Relaxed structures: YBiO4

Films of YBiO4 with (010) faces were cut to different thicknesses. Each has the bulk's composition, and bare surfaces. Indices refer to the conventional cell of the ordered crystal (C2/c). The in-plane lattice was held at the bulk's, and all atoms relaxed.

YBiO4 (C2/c), relaxed in HSE06:
{"group": "C2/c", "cell": {"a": 7.224, "b": 11.115, "c": 5.214, "beta": 131.5}, "sites": [["Bi", "4e", 0, 0.3952, 0.25], ["O", "8f", 0.1753, 0.284, 0.1686], ["O", "8f", 0.2467, 0.4713, 0.7271], ["Y", "4e", 0, 0.1351, 0.75]]}

YBiO4 (C2/c), relaxed in r2SCAN+D3(BJ):
{"group": "C2/c", "cell": {"a": 7.2, "b": 11.062, "c": 5.225, "beta": 131.15}, "sites": [["Bi", "4e", 0, 0.3959, 0.25], ["O", "8f", 0.1767, 0.2814, 0.1709], ["O", "8f", 0.2466, 0.4725, 0.7343], ["Y", "4e", 0, 0.1348, 0.75]]}

The (010) surface of YBiO4 (C2/c), 5.5 Å film, relaxed in HSE06:
12
Lattice="5.4321 0.0252 0 -0.46 5.1913 0 0 0 17.9318" pbc="T T F"
O 4.092 0.224 6.574
O 1.11 2.397 6.574
Bi 2.601 1.31 7.294
Y -0.345 3.894 7.748
O 3.443 2.7 8.465
O 1.299 5.112 8.465
O 0.727 2.688 9.467
O 4.015 5.124 9.467
Y 2.371 3.906 10.184
Bi -0.115 1.298 10.638
O 1.376 0.211 11.358
O 3.826 2.41 11.358

The (010) surface of YBiO4 (C2/c), 5.5 Å film, relaxed in PBEsol:
12
Lattice="5.4466 0 0 -0.4854 5.2072 0 0 0 17.9318" pbc="T T F"
O 4.109 0.196 6.584
O 1.095 2.407 6.584
Bi 2.602 1.302 7.321
Y -0.364 3.905 7.731
O 3.46 2.701 8.508
O 1.259 5.11 8.508
O 0.737 2.701 9.424
O 3.982 5.11 9.424
Y 2.359 3.905 10.2
Bi -0.121 1.302 10.611
O 1.385 0.196 11.348
O 3.819 2.407 11.348

The (010) surface of YBiO4 (C2/c), 5.5 Å film, relaxed in r2SCAN:
12
Lattice="5.4626 0.0056 0 -0.4815 5.2157 0 0 0 17.9318" pbc="T T F"
O 4.12 0.205 6.578
O 1.102 2.408 6.578
Bi 2.611 1.307 7.299
Y -0.361 3.912 7.735
O 3.459 2.702 8.484
O 1.281 5.127 8.484
O 0.728 2.699 9.448
O 4.012 5.13 9.448
Y 2.37 3.915 10.197
Bi -0.12 1.304 10.633
O 1.388 0.203 11.354
O 3.834 2.411 11.354

The (010) surface of YBiO4 (C2/c), 5.5 Å film, relaxed in r2SCAN+D3(BJ):
12
Lattice="5.4393 0.0135 0 -0.472 5.2056 0 0 0 17.9318" pbc="T T F"
O 4.103 0.205 6.575
O 1.1 2.411 6.575
Bi 2.602 1.308 7.307
Y -0.354 3.904 7.726
O 3.455 2.699 8.49
O 1.277 5.123 8.49
O 0.735 2.692 9.442
O 3.996 5.13 9.442
Y 2.366 3.911 10.206
Bi -0.118 1.301 10.625
O 1.383 0.198 11.357
O 3.82 2.418 11.357

The (010) surface of YBiO4 (C2/c), 11.0 Å film, relaxed in HSE06:
24
Lattice="5.4321 0.0252 0 -0.46 5.1913 0 0 0 23.4538" pbc="T T F"
O 4.062 0.213 6.527
O 1.14 2.408 6.527
Bi 2.601 1.31 7.293
Y -0.345 3.894 7.693
O 3.459 2.69 8.477
O 1.283 5.122 8.477
O 0.715 2.646 9.357
O 4.027 5.167 9.357
Y 2.371 3.906 10.197
Bi -0.115 1.298 10.58
O 1.34 0.098 11.382
O 3.862 2.523 11.382
O 1.11 2.694 12.072
O 3.632 5.118 12.072
Bi -0.345 3.894 12.873
Y 2.601 1.31 13.257
O 0.945 0.05 14.097
O 4.257 2.571 14.097
O 3.689 0.094 14.977
O 1.513 2.527 14.977
Y -0.115 1.298 15.761
Bi 2.371 3.906 16.161
O 3.832 2.808 16.927
O 0.91 5.004 16.927

The (010) surface of YBiO4 (C2/c), 11.0 Å film, relaxed in PBEsol:
24
Lattice="5.4466 0 0 -0.4854 5.2072 0 0 0 23.4538" pbc="T T F"
O 4.07 0.18 6.547
O 1.134 2.423 6.547
Bi 2.602 1.302 7.334
Y -0.364 3.905 7.703
O 3.478 2.686 8.54
O 1.24 5.124 8.54
O 0.721 2.655 9.331
O 3.997 5.156 9.331
Y 2.359 3.905 10.216
Bi -0.121 1.302 10.588
O 1.358 0.056 11.404
O 3.846 2.547 11.404
O 1.115 2.66 12.049
O 3.603 5.151 12.049
Bi -0.364 3.905 12.866
Y 2.602 1.302 13.238
O 0.964 0.051 14.123
O 4.24 2.553 14.123
O 3.721 0.083 14.914
O 1.483 2.521 14.914
Y -0.121 1.302 15.751
Bi 2.359 3.905 16.12
O 3.827 2.784 16.907
O 0.891 5.027 16.907

The (010) surface of YBiO4 (C2/c), 11.0 Å film, relaxed in r2SCAN:
24
Lattice="5.4626 0.0056 0 -0.4815 5.2157 0 0 0 23.4538" pbc="T T F"
O 4.086 0.192 6.527
O 1.136 2.421 6.527
Bi 2.611 1.307 7.296
Y -0.361 3.912 7.686
O 3.476 2.69 8.498
O 1.265 5.14 8.498
O 0.713 2.656 9.339
O 4.027 5.173 9.339
Y 2.37 3.915 10.202
Bi -0.12 1.304 10.586
O 1.353 0.07 11.39
O 3.869 2.544 11.39
O 1.112 2.678 12.063
O 3.628 5.151 12.063
Bi -0.361 3.912 12.867
Y 2.611 1.307 13.251
O 0.954 0.048 14.115
O 4.268 2.565 14.115
O 3.716 0.082 14.955
O 1.506 2.532 14.955
Y -0.12 1.304 15.768
Bi 2.37 3.915 16.158
O 3.845 2.8 16.927
O 0.896 5.029 16.927

The (010) surface of YBiO4 (C2/c), 11.0 Å film, relaxed in r2SCAN+D3(BJ):
24
Lattice="5.4393 0.0135 0 -0.472 5.2056 0 0 0 23.4538" pbc="T T F"
O 4.068 0.192 6.534
O 1.135 2.425 6.534
Bi 2.602 1.308 7.314
Y -0.354 3.904 7.686
O 3.471 2.687 8.513
O 1.26 5.135 8.513
O 0.721 2.65 9.339
O 4.011 5.171 9.339
Y 2.366 3.911 10.213
Bi -0.118 1.301 10.581
O 1.349 0.076 11.394
O 3.854 2.54 11.394
O 1.113 2.679 12.059
O 3.618 5.143 12.059
Bi -0.354 3.904 12.873
Y 2.602 1.308 13.24
O 0.957 0.048 14.115
O 4.247 2.569 14.115
O 3.707 0.084 14.941
O 1.496 2.532 14.941
Y -0.118 1.301 15.768
Bi 2.366 3.911 16.139
O 3.832 2.794 16.92
O 0.899 5.027 16.92

The (010) surface of YBiO4 (C2/c), 16.6 Å film, relaxed in HSE06:
36
Lattice="5.4321 0.0252 0 -0.46 5.1913 0 0 0 28.9757" pbc="T T F"
O 4.063 0.213 6.508
O 1.14 2.408 6.508
Bi 2.601 1.31 7.273
Y -0.345 3.894 7.675
O 3.457 2.691 8.458
O 1.285 5.121 8.458
O 0.711 2.644 9.338
O 4.031 5.168 9.338
Y 2.371 3.906 10.174
Bi -0.115 1.298 10.568
O 1.355 0.106 11.373
O 3.848 2.515 11.373
O 1.085 2.689 12.04
O 3.657 5.123 12.04
Bi -0.345 3.894 12.873
Y 2.601 1.31 13.208
O 0.951 0.039 14.109
O 4.251 2.582 14.109
O 3.667 0.052 14.867
O 1.535 2.569 14.867
Y -0.115 1.298 15.768
Bi 2.371 3.906 16.103
O 3.801 2.702 16.936
O 0.941 5.11 16.936
O 4.071 0.119 17.603
O 1.131 2.502 17.603
Bi 2.601 1.31 18.408
Y -0.345 3.894 18.802
O 3.427 2.657 19.638
O 1.315 5.155 19.638
O 0.741 2.679 20.518
O 4.001 5.133 20.518
Y 2.371 3.906 21.301
Bi -0.115 1.298 21.703
O 1.346 0.201 22.468
O 3.856 2.42 22.468

The (010) surface of YBiO4 (C2/c), 16.6 Å film, relaxed in PBEsol:
36
Lattice="5.4466 0 0 -0.4854 5.2072 0 0 0 28.9757" pbc="T T F"
O 4.069 0.181 6.545
O 1.135 2.423 6.545
Bi 2.602 1.302 7.333
Y -0.364 3.905 7.702
O 3.477 2.687 8.539
O 1.241 5.124 8.539
O 0.719 2.653 9.327
O 3.999 5.158 9.327
Y 2.359 3.905 10.212
Bi -0.121 1.302 10.59
O 1.368 0.058 11.414
O 3.835 2.546 11.414
O 1.091 2.651 12.034
O 3.627 5.16 12.034
Bi -0.364 3.905 12.878
Y 2.602 1.302 13.216
O 0.972 0.036 14.152
O 4.232 2.568 14.152
O 3.695 0.036 14.823
O 1.509 2.568 14.823
Y -0.121 1.302 15.759
Bi 2.359 3.905 16.098
O 3.814 2.651 16.941
O 0.904 5.16 16.941
O 4.092 0.058 17.562
O 1.112 2.546 17.562
Bi 2.602 1.302 18.385
Y -0.364 3.905 18.764
O 3.443 2.653 19.649
O 1.276 5.158 19.649
O 0.754 2.687 20.437
O 3.965 5.124 20.437
Y 2.359 3.905 21.273
Bi -0.121 1.302 21.643
O 1.346 0.181 22.431
O 3.858 2.423 22.431

The (010) surface of YBiO4 (C2/c), 16.6 Å film, relaxed in r2SCAN:
36
Lattice="5.4626 0.0056 0 -0.4815 5.2157 0 0 0 28.9757" pbc="T T F"
O 4.085 0.192 6.508
O 1.137 2.421 6.508
Bi 2.611 1.307 7.279
Y -0.361 3.912 7.668
O 3.474 2.691 8.481
O 1.266 5.138 8.481
O 0.711 2.654 9.319
O 4.029 5.175 9.319
Y 2.37 3.915 10.182
Bi -0.12 1.304 10.573
O 1.364 0.073 11.383
O 3.857 2.541 11.383
O 1.088 2.669 12.032
O 3.652 5.16 12.032
Bi -0.361 3.912 12.864
Y 2.611 1.307 13.21
O 0.96 0.035 14.127
O 4.262 2.579 14.127
O 3.691 0.038 14.848
O 1.53 2.576 14.848
Y -0.12 1.304 15.766
Bi 2.37 3.915 16.112
O 3.82 2.672 16.944
O 0.921 5.157 16.944
O 4.096 0.075 17.593
O 1.126 2.538 17.593
Bi 2.611 1.307 18.403
Y -0.361 3.912 18.793
O 3.442 2.657 19.657
O 1.298 5.172 19.657
O 0.743 2.688 20.495
O 3.997 5.141 20.495
Y 2.37 3.915 21.308
Bi -0.12 1.304 21.697
O 1.353 0.19 22.467
O 3.869 2.424 22.467

The (010) surface of YBiO4 (C2/c), 16.6 Å film, relaxed in r2SCAN+D3(BJ):
36
Lattice="5.4393 0.0135 0 -0.472 5.2056 0 0 0 28.9757" pbc="T T F"
O 4.067 0.192 6.526
O 1.136 2.424 6.526
Bi 2.602 1.308 7.308
Y -0.354 3.904 7.679
O 3.47 2.688 8.507
O 1.261 5.134 8.507
O 0.718 2.648 9.33
O 4.013 5.173 9.33
Y 2.366 3.911 10.204
Bi -0.118 1.301 10.578
O 1.361 0.079 11.397
O 3.842 2.537 11.397
O 1.089 2.67 12.037
O 3.643 5.151 12.037
Bi -0.354 3.904 12.879
Y 2.602 1.308 13.208
O 0.964 0.034 14.137
O 4.24 2.582 14.137
O 3.683 0.041 14.839
O 1.52 2.576 14.839
Y -0.118 1.301 15.767
Bi 2.366 3.911 16.097
O 3.808 2.677 16.939
O 0.923 5.145 16.939
O 4.081 0.086 17.578
O 1.122 2.531 17.578
Bi 2.602 1.308 18.397
Y -0.354 3.904 18.772
O 3.438 2.655 19.646
O 1.293 5.167 19.646
O 0.75 2.681 20.469
O 3.981 5.14 20.469
Y 2.366 3.911 21.297
Bi -0.118 1.301 21.667
O 1.348 0.185 22.45
O 3.856 2.431 22.45
